Relaxed structures from a DFT study of Er on W's site in WSe2 (P63/mmc)

They can include metastable forms and reference structures, such as a clean host or a free molecule. Learned potentials proposed many of the starting structures, and made any amorphous part.

A periodic cell (ErSe36W17, charge -1), relaxed in r2SCAN+rVV10:
54
Lattice="9.9001 0 0 4.95 8.5737 0 0 0 13.1509" pbc="T T T"
Se 1.785 0.874 1.581
Se 4.945 0.949 1.612
Se 8.103 0.87 1.568
Se 3.307 3.819 1.637
Se 6.62 3.816 1.639
Se 9.899 3.969 1.579
Se 4.959 6.698 1.642
Se 8.277 6.679 1.591
Se 11.535 6.667 1.606
W 3.34 1.893 3.283
W 6.534 1.89 3.285
Er 9.876 1.895 3.281
W 4.96 4.774 3.284
W 8.248 4.845 3.285
W 11.557 4.808 3.285
W 6.681 7.577 3.282
W 9.893 7.613 3.284
W 13.139 7.57 3.283
Se 3.308 3.818 4.931
Se 6.621 3.815 4.93
Se 4.961 6.698 4.925
Se 1.784 0.873 4.983
Se 4.945 0.947 4.957
Se 8.107 0.869 4.997
Se 9.899 3.964 4.991
Se 8.276 6.68 4.978
Se 11.537 6.666 4.963
Se 3.299 1.904 8.198
Se 6.599 1.904 8.198
Se 9.899 1.903 8.197
Se 4.949 4.762 8.198
Se 8.248 4.761 8.198
Se 11.549 4.761 8.196
Se 6.599 7.621 8.199
Se 9.9 7.622 8.199
Se 13.198 7.62 8.197
W 1.655 0.958 9.861
W 4.955 0.959 9.86
W 8.255 0.957 9.86
W 3.305 3.815 9.86
W 6.604 3.815 9.861
W 9.906 3.815 9.859
W 4.955 6.673 9.859
W 8.255 6.673 9.86
W 11.557 6.672 9.86
Se 3.299 1.904 11.524
Se 6.598 1.903 11.523
Se 9.898 1.905 11.524
Se 4.949 4.763 11.523
Se 8.249 4.762 11.521
Se 11.549 4.762 11.522
Se 6.599 7.62 11.523
Se 9.901 7.62 11.521
Se 13.198 7.62 11.523

A periodic cell (ErSe36W17, charge -1, atomic moments summing to 1.7 μB), relaxed in r2SCAN+rVV10:
54
Lattice="9.9001 0 0 4.95 8.5737 0 0 0 13.1509" pbc="T T T"
Se 1.793 0.871 1.564
Se 4.966 0.936 1.578
Se 8.131 0.887 1.567
Se 6.614 3.811 1.646
Se 9.9 3.982 1.566
Se 4.954 6.681 1.644
Se 8.274 6.686 1.584
Se 11.54 6.699 1.581
Se 3.269 3.795 1.662
W 3.384 1.832 3.284
W 6.532 1.871 3.285
Er 9.903 1.906 3.284
W 4.941 4.757 3.284
W 8.233 4.855 3.285
W 11.53 4.875 3.284
W 6.666 7.56 3.284
W 9.901 7.625 3.284
W 13.141 7.578 3.284
Se 3.269 3.795 4.907
Se 6.613 3.81 4.923
Se 4.955 6.68 4.925
Se 1.794 0.87 5.003
Se 4.967 0.934 4.991
Se 8.132 0.885 5.002
Se 9.9 3.98 5.004
Se 8.274 6.686 4.985
Se 11.541 6.697 4.988
Se 3.299 1.904 8.198
Se 6.599 1.904 8.198
Se 9.899 1.904 8.196
Se 4.947 4.761 8.195
Se 8.247 4.761 8.198
Se 11.549 4.761 8.196
Se 6.597 7.62 8.199
Se 9.899 7.621 8.2
Se 13.199 7.621 8.197
W 1.655 0.958 9.86
W 4.955 0.96 9.86
W 8.256 0.958 9.86
W 3.305 3.815 9.859
W 6.602 3.815 9.86
W 9.905 3.815 9.859
W 4.954 6.671 9.859
W 8.253 6.672 9.859
W 11.557 6.672 9.859
Se 3.298 1.904 11.523
Se 6.6 1.904 11.522
Se 9.899 1.904 11.523
Se 4.947 4.761 11.523
Se 8.248 4.761 11.52
Se 11.549 4.762 11.521
Se 6.597 7.619 11.521
Se 9.9 7.619 11.519
Se 13.199 7.62 11.521

A periodic cell (ErSe36W17, charge +1), relaxed in r2SCAN+rVV10:
54
Lattice="9.9001 0 0 4.95 8.5737 0 0 0 13.1509" pbc="T T T"
Se 8.288 6.686 1.538
Se 1.808 0.844 1.583
Se 4.973 0.927 1.57
Se 8.134 0.889 1.581
Se 6.611 3.81 1.642
Se 9.891 4.006 1.573
Se 4.957 6.685 1.647
Se 11.539 6.71 1.57
Se 3.246 3.779 1.676
W 3.408 1.8 3.289
W 6.529 1.875 3.282
Er 9.912 1.924 3.284
W 4.934 4.754 3.285
W 8.2 4.895 3.285
W 11.511 4.912 3.282
W 6.711 7.511 3.283
W 9.888 7.618 3.285
W 13.135 7.58 3.288
Se 3.243 3.784 4.894
Se 6.611 3.811 4.928
Se 4.956 6.687 4.922
Se 1.806 0.845 4.989
Se 4.974 0.928 5.002
Se 8.134 0.887 4.989
Se 9.892 4.01 4.994
Se 8.289 6.684 5.031
Se 11.537 6.711 4.997
Se 3.299 1.901 8.2
Se 6.599 1.902 8.202
Se 9.9 1.903 8.199
Se 4.945 4.758 8.2
Se 8.247 4.758 8.202
Se 11.549 4.759 8.198
Se 6.599 7.619 8.204
Se 9.9 7.622 8.205
Se 13.198 7.62 8.2
W 1.656 0.957 9.86
W 4.953 0.961 9.861
W 8.258 0.96 9.86
W 3.305 3.815 9.859
W 6.603 3.813 9.861
W 9.905 3.816 9.857
W 4.952 6.672 9.857
W 8.256 6.674 9.859
W 11.558 6.669 9.857
Se 3.296 1.905 11.521
Se 6.598 1.904 11.519
Se 9.899 1.906 11.52
Se 4.944 4.761 11.518
Se 8.249 4.762 11.514
Se 11.546 4.763 11.518
Se 6.595 7.62 11.517
Se 9.902 7.62 11.514
Se 13.197 7.621 11.517

A periodic cell (ErSe36W17, atomic moments summing to 0.9 μB), relaxed in r2SCAN+rVV10:
54
Lattice="9.9001 0 0 4.95 8.5737 0 0 0 13.1509" pbc="T T T"
Se 1.807 0.858 1.582
Se 4.969 0.937 1.592
Se 8.133 0.88 1.581
Se 6.63 3.811 1.644
Se 9.904 3.981 1.583
Se 4.968 6.691 1.647
Se 8.293 6.683 1.564
Se 11.546 6.687 1.591
Se 3.289 3.8 1.657
W 3.385 1.847 3.287
W 6.545 1.877 3.286
Er 9.912 1.901 3.294
W 4.96 4.763 3.287
W 8.236 4.875 3.289
W 11.545 4.857 3.286
W 6.705 7.538 3.286
W 9.9 7.614 3.286
W 13.148 7.576 3.287
Se 3.289 3.8 4.916
Se 6.629 3.809 4.93
Se 4.969 6.691 4.926
Se 1.813 0.855 4.997
Se 4.97 0.936 4.98
Se 8.13 0.875 4.997
Se 9.905 3.987 4.996
Se 8.294 6.683 5.009
Se 11.546 6.686 4.98
Se 3.299 1.903 8.197
Se 6.599 1.904 8.198
Se 9.899 1.903 8.195
Se 4.947 4.761 8.197
Se 8.247 4.761 8.198
Se 11.549 4.761 8.196
Se 6.598 7.621 8.2
Se 9.9 7.622 8.2
Se 13.198 7.62 8.197
W 1.655 0.959 9.859
W 4.955 0.96 9.858
W 8.256 0.959 9.858
W 3.304 3.816 9.858
W 6.604 3.816 9.859
W 9.906 3.815 9.856
W 4.954 6.673 9.857
W 8.255 6.674 9.858
W 11.557 6.672 9.857
Se 3.298 1.905 11.52
Se 6.598 1.904 11.519
Se 9.898 1.906 11.52
Se 4.947 4.762 11.519
Se 8.25 4.762 11.516
Se 11.547 4.763 11.518
Se 6.597 7.621 11.518
Se 9.901 7.621 11.516
Se 13.198 7.621 11.518

A periodic cell (ErSe36W17, atomic moments summing to 2.6 μB), relaxed in r2SCAN+rVV10:
54
Lattice="9.9001 0 0 4.95 8.5737 0 0 0 13.1509" pbc="T T T"
Se 1.785 0.874 1.563
Se 4.96 0.936 1.583
Se 8.128 0.883 1.564
Se 6.617 3.807 1.647
Se 9.899 3.973 1.563
Se 4.954 6.688 1.646
Se 8.277 6.686 1.586
Se 11.536 6.689 1.583
Se 3.285 3.803 1.654
W 3.369 1.85 3.285
W 6.526 1.863 3.286
Er 9.898 1.904 3.284
W 4.949 4.762 3.284
W 8.248 4.851 3.285
W 11.538 4.852 3.284
W 6.673 7.575 3.283
W 9.904 7.625 3.284
W 13.127 7.577 3.282
Se 3.284 3.805 4.915
Se 6.618 3.808 4.922
Se 4.954 6.687 4.922
Se 1.786 0.874 5.006
Se 4.958 0.934 4.986
Se 8.128 0.883 5.005
Se 9.899 3.973 5.006
Se 8.276 6.688 4.982
Se 11.538 6.69 4.985
Se 3.299 1.903 8.2
Se 6.599 1.903 8.2
Se 9.899 1.903 8.198
Se 4.948 4.761 8.198
Se 8.249 4.761 8.199
Se 11.549 4.76 8.198
Se 6.598 7.619 8.201
Se 9.898 7.62 8.203
Se 13.2 7.621 8.199
W 1.655 0.958 9.86
W 4.955 0.96 9.861
W 8.256 0.958 9.86
W 3.305 3.815 9.859
W 6.604 3.815 9.859
W 9.905 3.816 9.859
W 4.955 6.672 9.86
W 8.253 6.672 9.859
W 11.557 6.672 9.858
Se 3.297 1.905 11.521
Se 6.6 1.905 11.52
Se 9.898 1.905 11.522
Se 4.947 4.762 11.521
Se 8.248 4.762 11.518
Se 11.548 4.763 11.519
Se 6.598 7.621 11.52
Se 9.898 7.62 11.517
Se 13.198 7.621 11.519

A periodic cell (ErSe36W17, charge -3), relaxed in r2SCAN+rVV10:
54
Lattice="9.9001 0 0 4.95 8.5737 0 0 0 13.1509" pbc="T T T"
Se 1.77 0.885 1.54
Se 8.132 0.886 1.537
Se 9.902 3.948 1.541
Se 4.957 0.944 1.58
Se 3.289 3.804 1.639
Se 6.61 3.811 1.63
Se 4.955 6.678 1.633
Se 8.26 6.676 1.609
Se 11.545 6.681 1.586
W 3.351 1.858 3.273
W 6.537 1.877 3.272
Er 9.886 1.891 3.276
W 4.949 4.761 3.273
W 8.253 4.805 3.273
W 11.534 4.824 3.272
W 6.638 7.596 3.276
W 9.904 7.624 3.272
W 13.149 7.579 3.275
Se 3.289 3.805 4.906
Se 6.61 3.81 4.913
Se 4.954 6.675 4.918
Se 8.263 6.675 4.938
Se 1.771 0.887 5.008
Se 4.958 0.942 4.963
Se 8.135 0.885 5.008
Se 9.904 3.946 5.006
Se 11.544 6.68 4.959
Se 3.3 1.904 8.182
Se 6.6 1.903 8.182
Se 9.899 1.905 8.18
Se 4.949 4.762 8.178
Se 8.248 4.761 8.182
Se 11.55 4.762 8.181
Se 6.597 7.619 8.182
Se 9.898 7.621 8.184
Se 13.2 7.622 8.18
W 1.655 0.957 9.847
W 4.955 0.959 9.85
W 8.256 0.957 9.848
W 3.307 3.815 9.849
W 6.601 3.814 9.848
W 9.906 3.815 9.849
W 4.953 6.669 9.849
W 8.253 6.671 9.848
W 11.557 6.672 9.848
Se 3.298 1.903 11.517
Se 6.602 1.902 11.518
Se 9.9 1.903 11.517
Se 4.95 4.761 11.52
Se 8.247 4.76 11.514
Se 11.55 4.762 11.515
Se 6.598 7.62 11.515
Se 9.899 7.618 11.514
Se 13.2 7.621 11.515

A periodic cell (ErSe36W17, charge -2, atomic moments summing to 0.8 μB), relaxed in r2SCAN+rVV10:
54
Lattice="9.9001 0 0 4.95 8.5737 0 0 0 13.1509" pbc="T T T"
Se 1.787 0.882 1.568
Se 4.958 0.948 1.608
Se 8.131 0.88 1.565
Se 3.315 3.815 1.642
Se 6.631 3.813 1.644
Se 9.912 3.952 1.571
Se 4.97 6.691 1.647
Se 8.283 6.678 1.603
Se 11.55 6.669 1.605
W 3.354 1.887 3.288
W 6.549 1.882 3.287
Er 9.9 1.89 3.292
W 4.968 4.769 3.287
W 8.264 4.831 3.288
W 11.563 4.809 3.287
W 6.677 7.584 3.287
W 9.906 7.614 3.286
W 13.153 7.576 3.286
Se 3.315 3.815 4.932
Se 6.63 3.812 4.929
Se 4.971 6.69 4.928
Se 1.793 0.879 5.011
Se 4.958 0.946 4.965
Se 8.129 0.875 5.012
Se 9.913 3.954 5.008
Se 8.284 6.679 4.971
Se 11.551 6.669 4.967
Se 3.299 1.905 8.193
Se 6.599 1.905 8.193
Se 9.899 1.905 8.192
Se 4.949 4.763 8.192
Se 8.248 4.762 8.194
Se 11.549 4.762 8.192
Se 6.598 7.621 8.194
Se 9.899 7.622 8.195
Se 13.199 7.622 8.192
W 1.655 0.958 9.857
W 4.954 0.96 9.858
W 8.255 0.958 9.857
W 3.306 3.816 9.858
W 6.603 3.816 9.858
W 9.905 3.816 9.857
W 4.954 6.672 9.857
W 8.253 6.673 9.857
W 11.557 6.672 9.857
Se 3.298 1.904 11.524
Se 6.6 1.904 11.523
Se 9.899 1.905 11.523
Se 4.949 4.763 11.524
Se 8.249 4.762 11.521
Se 11.549 4.762 11.522
Se 6.598 7.621 11.522
Se 9.9 7.62 11.52
Se 13.199 7.621 11.522

A periodic cell (ErSe76W37, charge +1), relaxed in r2SCAN+rVV10:
114
Lattice="-11.5501 -8.5737 0 -13.2001 5.7158 0 -6.6001 0 -13.1509" pbc="T T T"
Se -16.306 -7.725 -11.553
Se -18.145 -4.55 -11.555
Se -26.297 -1.945 -11.565
Se -16.48 -1.802 -11.562
Se -8.4 0.864 -11.558
Se -16.428 3.763 -11.555
Se -24.716 -4.774 -11.529
Se -21.426 -4.763 -11.517
Se -14.901 -4.794 -11.474
Se -9.959 -1.954 -11.536
Se -23.073 -1.902 -11.526
Se -13.219 -1.93 -11.537
Se -19.809 -1.816 -11.534
Se -24.772 0.937 -11.537
Se -11.608 0.931 -11.539
Se -21.462 0.984 -11.538
Se -18.16 0.99 -11.523
Se -14.842 0.954 -11.536
Se -19.792 3.845 -11.513
W -14.683 -6.773 -9.859
Er -18.133 -6.658 -9.863
W -26.361 -3.822 -9.862
W -23.068 -3.817 -9.863
W -13.213 -3.827 -9.863
W -19.83 -3.692 -9.863
W -16.518 -3.628 -9.859
W -24.729 -0.956 -9.862
W -11.591 -0.972 -9.864
W -8.335 -1.006 -9.867
W -21.453 -0.901 -9.864
W -18.134 -0.91 -9.863
W -14.839 -0.94 -9.862
W -23.132 1.879 -9.864
W -19.819 1.946 -9.864
W -16.479 1.905 -9.862
W -13.211 1.897 -9.864
W -9.981 1.874 -9.865
W -18.044 4.66 -9.865
Se -16.307 -7.726 -8.172
Se -21.426 -4.764 -8.21
Se -14.9 -4.795 -8.247
Se -11.57 -4.777 -8.188
Se -18.145 -4.553 -8.169
Se -9.958 -1.953 -8.193
Se -26.295 -1.946 -8.159
Se -23.072 -1.902 -8.2
Se -13.217 -1.929 -8.188
Se -19.811 -1.816 -8.192
Se -16.48 -1.801 -8.161
Se -11.607 0.93 -8.189
Se -8.402 0.862 -8.172
Se -21.463 0.985 -8.191
Se -18.161 0.991 -8.203
Se -14.842 0.954 -8.19
Se -19.794 3.844 -8.216
Se -16.429 3.763 -8.17
Se -13.166 3.799 -8.197
Se -18.149 -6.668 -4.959
Se -19.801 -3.809 -4.952
Se -16.497 -3.809 -4.953
Se -18.148 -0.952 -4.95
Se -8.25 -0.953 -4.953
Se -4.949 -0.954 -4.952
Se -19.8 1.907 -4.952
Se -9.903 1.907 -4.953
Se -14.846 -6.669 -4.95
Se -11.549 -6.668 -4.944
Se -23.099 -3.808 -4.948
Se -13.199 -3.812 -4.949
Se -9.901 -3.811 -4.948
Se -21.451 -0.952 -4.948
Se -14.848 -0.952 -4.949
Se -11.55 -0.951 -4.95
Se -16.499 1.905 -4.949
Se -13.201 1.907 -4.948
Se -14.85 4.765 -4.946
W -13.2 -7.621 -3.282
W -21.451 -4.763 -3.289
W -18.149 -4.763 -3.293
W -14.849 -4.763 -3.287
W -11.55 -4.764 -3.282
W -8.248 -4.762 -3.288
W -23.099 -1.904 -3.282
W -19.798 -1.904 -3.289
W -16.498 -1.906 -3.288
W -13.201 -1.906 -3.288
W -9.899 -1.904 -3.288
W -6.6 -1.906 -3.289
W -18.151 0.953 -3.289
W -14.851 0.952 -3.286
W -11.551 0.954 -3.286
W -8.25 0.954 -3.294
W -4.95 0.952 -3.292
W -16.5 3.811 -3.286
W -13.2 3.812 -3.286
Se -14.853 -6.669 -1.625
Se -11.549 -6.668 -1.616
Se -23.099 -3.812 -1.623
Se -19.799 -3.811 -1.628
Se -16.501 -3.812 -1.626
Se -13.202 -3.81 -1.623
Se -9.898 -3.809 -1.624
Se -6.601 -3.811 -1.624
Se -21.447 -0.951 -1.623
Se -18.148 -0.953 -1.627
Se -14.85 -0.954 -1.624
Se -11.551 -0.953 -1.626
Se -4.951 -0.951 -1.626
Se -8.249 -0.949 -1.629
Se -16.502 1.905 -1.625
Se -13.201 1.908 -1.623
Se -9.899 1.905 -1.628
Se -6.601 1.906 -1.631
Se -14.852 4.762 -1.621

A periodic cell (ErSe76W37, charge -1, atomic moments summing to 1.7 μB), relaxed in r2SCAN+rVV10:
114
Lattice="-11.5501 -8.5737 0 -13.2001 5.7158 0 -6.6001 0 -13.1509" pbc="T T T"
Se -16.343 -7.72 -11.576
Se -18.157 -4.579 -11.575
Se -26.331 -1.943 -11.554
Se -16.499 -1.828 -11.554
Se -8.405 0.861 -11.571
Se -24.734 -4.779 -11.53
Se -21.443 -4.774 -11.513
Se -14.898 -4.789 -11.486
Se -9.962 -1.954 -11.533
Se -23.085 -1.912 -11.527
Se -13.229 -1.93 -11.532
Se -19.82 -1.842 -11.534
Se -24.779 0.93 -11.532
Se -14.857 0.949 -11.536
Se -11.612 0.927 -11.534
Se -21.471 0.97 -11.533
Se -18.168 0.978 -11.525
Se -19.812 3.828 -11.509
Se -16.457 3.767 -11.545
W -14.736 -6.755 -9.863
Er -18.147 -6.668 -9.863
W -26.375 -3.83 -9.863
W -23.091 -3.821 -9.863
W -13.222 -3.829 -9.863
W -19.837 -3.72 -9.863
W -16.524 -3.671 -9.863
W -24.736 -0.971 -9.863
W -11.597 -0.979 -9.863
W -8.338 -1.008 -9.864
W -21.46 -0.919 -9.863
W -18.152 -0.92 -9.863
W -14.857 -0.941 -9.863
W -23.141 1.876 -9.863
W -19.826 1.924 -9.863
W -16.49 1.895 -9.863
W -13.227 1.891 -9.863
W -9.984 1.87 -9.863
W -18.078 4.678 -9.863
Se -16.342 -7.72 -8.15
Se -21.443 -4.773 -8.213
Se -14.898 -4.79 -8.24
Se -11.579 -4.786 -8.195
Se -18.156 -4.579 -8.151
Se -9.962 -1.954 -8.194
Se -26.331 -1.943 -8.173
Se -23.085 -1.912 -8.2
Se -13.229 -1.93 -8.194
Se -19.819 -1.842 -8.193
Se -16.499 -1.828 -8.172
Se -14.857 0.949 -8.19
Se -11.612 0.927 -8.193
Se -8.404 0.861 -8.156
Se -21.471 0.97 -8.193
Se -18.167 0.978 -8.201
Se -19.812 3.828 -8.218
Se -16.456 3.767 -8.182
Se -13.184 3.795 -8.197
Se -18.149 -6.668 -4.959
Se -14.847 -6.668 -4.951
Se -23.1 -3.809 -4.951
Se -19.802 -3.81 -4.953
Se -16.498 -3.81 -4.953
Se -13.2 -3.812 -4.95
Se -9.902 -3.811 -4.95
Se -21.451 -0.953 -4.95
Se -18.15 -0.952 -4.952
Se -14.849 -0.952 -4.95
Se -11.55 -0.952 -4.952
Se -8.249 -0.954 -4.954
Se -4.95 -0.954 -4.953
Se -19.8 1.906 -4.953
Se -16.5 1.906 -4.951
Se -13.201 1.906 -4.951
Se -9.902 1.907 -4.954
Se -11.549 -6.668 -4.946
Se -14.85 4.764 -4.949
W -13.199 -7.621 -3.282
W -21.451 -4.762 -3.288
W -18.149 -4.763 -3.292
W -14.85 -4.763 -3.287
W -11.55 -4.763 -3.283
W -8.249 -4.762 -3.289
W -23.099 -1.905 -3.283
W -19.8 -1.905 -3.288
W -16.499 -1.906 -3.288
W -13.199 -1.905 -3.287
W -9.899 -1.905 -3.288
W -6.599 -1.906 -3.288
W -18.15 0.953 -3.288
W -14.849 0.954 -3.287
W -11.55 0.954 -3.288
W -8.249 0.953 -3.294
W -4.949 0.953 -3.291
W -16.5 3.811 -3.287
W -13.199 3.811 -3.287
Se -14.853 -6.668 -1.622
Se -11.549 -6.668 -1.616
Se -23.1 -3.812 -1.621
Se -19.799 -3.811 -1.626
Se -16.501 -3.811 -1.624
Se -13.201 -3.81 -1.621
Se -9.897 -3.809 -1.623
Se -6.601 -3.811 -1.623
Se -21.448 -0.951 -1.622
Se -18.149 -0.953 -1.625
Se -14.85 -0.953 -1.624
Se -11.549 -0.952 -1.624
Se -8.249 -0.951 -1.627
Se -4.95 -0.951 -1.624
Se -16.5 1.905 -1.624
Se -13.2 1.906 -1.622
Se -9.899 1.905 -1.626
Se -6.601 1.906 -1.629
Se -14.85 4.761 -1.621

A periodic cell (ErSe76W37, atomic moments summing to 0.9 μB), relaxed in r2SCAN+rVV10:
114
Lattice="-11.5501 -8.5737 0 -13.2001 5.7158 0 -6.6001 0 -13.1509" pbc="T T T"
Se -16.326 -7.733 -11.563
Se -18.156 -4.575 -11.558
Se -8.414 0.851 -11.557
Se -24.723 -4.779 -11.527
Se -21.431 -4.779 -11.506
Se -14.886 -4.792 -11.491
Se -9.971 -1.965 -11.54
Se -26.32 -1.947 -11.548
Se -23.078 -1.914 -11.527
Se -13.226 -1.934 -11.532
Se -19.817 -1.83 -11.533
Se -16.492 -1.83 -11.547
Se -24.773 0.926 -11.53
Se -14.853 0.945 -11.535
Se -11.62 0.92 -11.538
Se -21.465 0.973 -11.533
Se -18.164 0.978 -11.527
Se -19.804 3.838 -11.498
Se -16.438 3.754 -11.548
Er -18.139 -6.678 -9.857
W -14.723 -6.744 -9.86
W -26.369 -3.837 -9.86
W -23.077 -3.821 -9.86
W -13.219 -3.833 -9.861
W -19.822 -3.703 -9.86
W -16.51 -3.681 -9.86
W -24.726 -0.972 -9.86
W -11.593 -0.982 -9.861
W -8.363 -1.022 -9.861
W -21.461 -0.915 -9.861
W -18.148 -0.917 -9.86
W -14.848 -0.944 -9.861
W -23.134 1.875 -9.861
W -19.818 1.924 -9.861
W -16.489 1.888 -9.861
W -13.223 1.891 -9.861
W -10.004 1.858 -9.861
W -18.04 4.67 -9.86
Se -16.324 -7.734 -8.156
Se -21.432 -4.779 -8.214
Se -14.885 -4.792 -8.229
Se -11.572 -4.79 -8.192
Se -18.155 -4.574 -8.16
Se -9.97 -1.965 -8.183
Se -26.319 -1.947 -8.173
Se -23.078 -1.913 -8.194
Se -13.225 -1.934 -8.19
Se -19.818 -1.829 -8.188
Se -16.491 -1.829 -8.174
Se -8.416 0.85 -8.163
Se -14.852 0.945 -8.187
Se -11.621 0.919 -8.185
Se -21.465 0.974 -8.189
Se -18.163 0.978 -8.195
Se -19.805 3.838 -8.224
Se -16.437 3.753 -8.172
Se -13.173 3.794 -8.194
Se -18.149 -6.668 -4.958
Se -19.801 -3.809 -4.952
Se -16.497 -3.81 -4.951
Se -18.149 -0.953 -4.951
Se -8.25 -0.954 -4.952
Se -4.949 -0.954 -4.951
Se -19.8 1.907 -4.952
Se -9.903 1.907 -4.952
Se -14.847 -6.668 -4.949
Se -11.549 -6.668 -4.944
Se -23.099 -3.809 -4.949
Se -13.199 -3.812 -4.948
Se -9.902 -3.811 -4.948
Se -21.451 -0.952 -4.948
Se -14.849 -0.952 -4.949
Se -11.55 -0.952 -4.949
Se -16.499 1.906 -4.949
Se -13.201 1.907 -4.948
Se -14.85 4.765 -4.947
W -13.199 -7.621 -3.281
W -21.45 -4.762 -3.288
W -18.149 -4.763 -3.291
W -14.85 -4.763 -3.285
W -11.55 -4.763 -3.281
W -8.249 -4.762 -3.287
W -23.099 -1.905 -3.282
W -19.799 -1.904 -3.288
W -16.499 -1.906 -3.287
W -13.2 -1.905 -3.286
W -9.899 -1.905 -3.287
W -6.6 -1.906 -3.287
W -18.15 0.953 -3.288
W -14.85 0.953 -3.285
W -11.551 0.954 -3.286
W -8.25 0.953 -3.292
W -4.949 0.953 -3.29
W -16.5 3.811 -3.286
W -13.199 3.812 -3.286
Se -14.853 -6.669 -1.622
Se -11.549 -6.668 -1.615
Se -23.099 -3.812 -1.621
Se -19.799 -3.811 -1.626
Se -16.5 -3.812 -1.624
Se -13.201 -3.809 -1.62
Se -9.897 -3.809 -1.622
Se -6.6 -3.811 -1.623
Se -21.447 -0.951 -1.622
Se -18.149 -0.952 -1.625
Se -14.85 -0.953 -1.623
Se -11.55 -0.952 -1.623
Se -8.249 -0.951 -1.627
Se -4.95 -0.951 -1.625
Se -16.501 1.905 -1.624
Se -13.2 1.907 -1.622
Se -9.899 1.905 -1.626
Se -6.601 1.905 -1.629
Se -14.851 4.761 -1.62

A periodic cell (ErSe76W37, charge -3), relaxed in r2SCAN+rVV10:
114
Lattice="-11.5501 -8.5737 0 -13.2001 5.7158 0 -6.6001 0 -13.1509" pbc="T T T"
Se -16.362 -7.703 -11.591
Se -18.153 -4.603 -11.591
Se -8.391 0.871 -11.59
Se -24.731 -4.773 -11.527
Se -21.433 -4.773 -11.507
Se -14.871 -4.777 -11.506
Se -26.352 -1.928 -11.536
Se -23.08 -1.909 -11.528
Se -19.81 -1.853 -11.535
Se -16.498 -1.857 -11.537
Se -13.221 -1.922 -11.527
Se -9.945 -1.94 -11.535
Se -24.766 0.934 -11.528
Se -11.598 0.931 -11.536
Se -21.461 0.972 -11.528
Se -18.156 0.974 -11.528
Se -14.852 0.951 -11.535
Se -19.804 3.83 -11.506
Se -16.462 3.78 -11.536
Er -18.152 -6.67 -9.862
W -14.773 -6.703 -9.863
W -26.375 -3.827 -9.863
W -23.087 -3.815 -9.863
W -13.214 -3.825 -9.863
W -19.816 -3.729 -9.863
W -16.491 -3.729 -9.863
W -24.728 -0.972 -9.863
W -11.58 -0.971 -9.863
W -8.319 -1.008 -9.863
W -21.45 -0.924 -9.863
W -18.153 -0.922 -9.863
W -14.856 -0.937 -9.863
W -23.131 1.891 -9.863
W -19.808 1.919 -9.863
W -16.486 1.897 -9.863
W -13.218 1.893 -9.863
W -9.981 1.875 -9.863
W -18.089 4.71 -9.863
Se -21.434 -4.773 -8.219
Se -14.871 -4.777 -8.22
Se -11.566 -4.782 -8.198
Se -26.351 -1.927 -8.189
Se -23.08 -1.909 -8.198
Se -19.81 -1.853 -8.19
Se -16.498 -1.857 -8.188
Se -13.221 -1.922 -8.198
Se -9.945 -1.94 -8.191
Se -11.597 0.931 -8.19
Se -21.461 0.972 -8.198
Se -18.156 0.974 -8.198
Se -14.853 0.951 -8.19
Se -19.804 3.83 -8.219
Se -16.462 3.78 -8.189
Se -13.181 3.801 -8.198
Se -16.362 -7.703 -8.134
Se -18.153 -4.603 -8.134
Se -8.391 0.871 -8.135
Se -18.149 -6.668 -4.962
Se -14.847 -6.667 -4.954
Se -23.1 -3.808 -4.952
Se -19.803 -3.81 -4.955
Se -16.498 -3.81 -4.957
Se -13.198 -3.812 -4.952
Se -9.902 -3.812 -4.95
Se -21.452 -0.953 -4.95
Se -18.151 -0.953 -4.954
Se -14.848 -0.953 -4.952
Se -11.55 -0.953 -4.953
Se -8.249 -0.955 -4.956
Se -4.95 -0.954 -4.955
Se -19.8 1.905 -4.954
Se -16.5 1.906 -4.952
Se -13.2 1.906 -4.952
Se -9.901 1.908 -4.955
Se -14.85 4.765 -4.951
Se -11.549 -6.668 -4.946
W -13.2 -7.62 -3.283
W -21.451 -4.762 -3.286
W -18.15 -4.762 -3.294
W -14.85 -4.762 -3.288
W -11.55 -4.763 -3.281
W -8.249 -4.763 -3.287
W -23.1 -1.905 -3.281
W -19.801 -1.905 -3.288
W -16.5 -1.906 -3.289
W -13.199 -1.906 -3.286
W -9.899 -1.905 -3.288
W -6.599 -1.906 -3.288
W -18.151 0.953 -3.288
W -14.849 0.953 -3.287
W -11.55 0.953 -3.289
W -8.249 0.953 -3.294
W -4.949 0.954 -3.293
W -16.5 3.812 -3.288
W -13.2 3.811 -3.287
Se -14.853 -6.667 -1.622
Se -11.55 -6.669 -1.612
Se -23.101 -3.812 -1.619
Se -19.799 -3.812 -1.623
Se -16.502 -3.812 -1.623
Se -13.202 -3.811 -1.619
Se -9.898 -3.81 -1.619
Se -6.6 -3.81 -1.621
Se -21.448 -0.951 -1.619
Se -18.149 -0.954 -1.624
Se -14.851 -0.953 -1.623
Se -11.549 -0.952 -1.622
Se -8.249 -0.951 -1.626
Se -4.95 -0.95 -1.624
Se -16.5 1.905 -1.623
Se -13.199 1.905 -1.621
Se -9.899 1.904 -1.625
Se -6.6 1.906 -1.629
Se -14.85 4.762 -1.62
